Relaxed structures: In2GaPSb2

In In2GaPSb2, every Sb atom was replaced by As or Bi. Each began in the structure of In2GaPSb2, and the atoms and the lattice relaxed within its symmetry.

In2GaPSb2 (P3m1), relaxed in r2SCAN:
{"group": "P3m1", "cell": {"a": 4.381, "c": 10.774}, "sites": [["Ga", "1c", "2/3", "1/3", 0.6671], ["In", "1a", 0, 0, 0.0116], ["In", "1b", "1/3", "2/3", 0.3197], ["P", "1b", "1/3", "2/3", 0.0825], ["Sb", "1a", 0, 0, 0.7474], ["Sb", "1c", "2/3", "1/3", 0.4216]]}

In2GaPSb2 (P3m1), relaxed in r2SCAN+D3(BJ)-ATM:
{"group": "P3m1", "cell": {"a": 4.363, "c": 10.731}, "sites": [["Ga", "1c", "2/3", "1/3", 0.6673], ["In", "1a", 0, 0, 0.0116], ["In", "1b", "1/3", "2/3", 0.3195], ["P", "1b", "1/3", "2/3", 0.0822], ["Sb", "1a", 0, 0, 0.7475], ["Sb", "1c", "2/3", "1/3", 0.4219]]}

In2GaPAs2 (P3m1), relaxed in r2SCAN:
{"group": "P3m1", "cell": {"a": 4.168, "c": 10.237}, "sites": [["As", "1a", 0, 0, 0.7406], ["As", "1c", "2/3", "1/3", 0.4273], ["Ga", "1c", "2/3", "1/3", 0.6664], ["In", "1a", 0, 0, 0.9993], ["In", "1b", "1/3", "2/3", 0.3328], ["P", "1b", "1/3", "2/3", 0.0836]]}

In2GaPBi2 (P3m1), relaxed in PBEsol:
{"group": "P3m1", "cell": {"a": 4.445, "c": 11.03}, "sites": [["Bi", "1a", 0, 0, 0.7516], ["Bi", "1c", "2/3", "1/3", 0.4212], ["Ga", "1c", "2/3", "1/3", 0.6685], ["In", "1a", 0, 0, 0.0169], ["In", "1b", "1/3", "2/3", 0.3112], ["P", "1b", "1/3", "2/3", 0.0806]]}

In2GaPBi2 (P3m1), relaxed in r2SCAN+D3(BJ)-ATM:
{"group": "P3m1", "cell": {"a": 4.452, "c": 10.996}, "sites": [["Bi", "1a", 0, 0, 0.7508], ["Bi", "1c", "2/3", "1/3", 0.4205], ["Ga", "1c", "2/3", "1/3", 0.6679], ["In", "1a", 0, 0, 0.0165], ["In", "1b", "1/3", "2/3", 0.3131], ["P", "1b", "1/3", "2/3", 0.0812]]}

In2GaPAs2 (P3m1), held on the lattice of In2GaPSb2, relaxed in r2SCAN:
{"group": "P3m1", "cell": {"a": 4.382, "c": 10.773}, "sites": [["As", "1a", 0, 0, 0.7415], ["As", "1c", "2/3", "1/3", 0.4254], ["Ga", "1c", "2/3", "1/3", 0.6642], ["In", "1a", 0, 0, 0.0009], ["In", "1b", "1/3", "2/3", 0.3335], ["P", "1b", "1/3", "2/3", 0.0845]]}

In2GaPAs2 (P3m1), held on the lattice of In2GaPSb2, relaxed in PBEsol:
{"group": "P3m1", "cell": {"a": 4.361, "c": 10.721}, "sites": [["As", "1a", 0, 0, 0.7417], ["As", "1c", "2/3", "1/3", 0.4252], ["Ga", "1c", "2/3", "1/3", 0.6647], ["In", "1a", 0, 0, 0.0011], ["In", "1b", "1/3", "2/3", 0.3329], ["P", "1b", "1/3", "2/3", 0.0844]]}
